Relaxed structures: CsCl

In CsCl, one Cl atom in 16 was replaced by S or Te. All runs used one cell of 32 atoms, in which the atoms and the lattice relaxed.

CsCl (Fm-3m), relaxed in r2SCAN (VASP):
{"group": "Fm-3m", "cell": {"a": 7.004}, "sites": [["Cl", "4b", 0, 0, 0.5], ["Cs", "4a", 0, 0, 0]]}

S substituting for Cl in CsCl (Fm-3m), 1 in 16, spin-polarized, relaxed in r2SCAN (VASP):
{"group": "Im-3m", "cell": {"a": 14.023}, "sites": [["Cl", "6b", 0, 0, 0.5], ["Cl", "24h", 0, 0.2503, 0.2503], ["Cs", "8c", 0.25, 0.25, 0.25], ["Cs", "12d", 0, 0.25, 0.5], ["Cs", "12e", 0, 0, 0.2527], ["S", "2a", 0, 0, 0]]}

Te substituting for Cl in CsCl (Fm-3m), 1 in 16, spin-polarized, relaxed in r2SCAN (VASP):
{"group": "Im-3m", "cell": {"a": 14.124}, "sites": [["Cl", "6b", 0, 0, 0.5], ["Cl", "24h", 0, 0.2515, 0.2515], ["Cs", "8c", 0.25, 0.25, 0.25], ["Cs", "12d", 0, 0.25, 0.5], ["Cs", "12e", 0, 0, 0.2627], ["Te", "2a", 0, 0, 0]]}
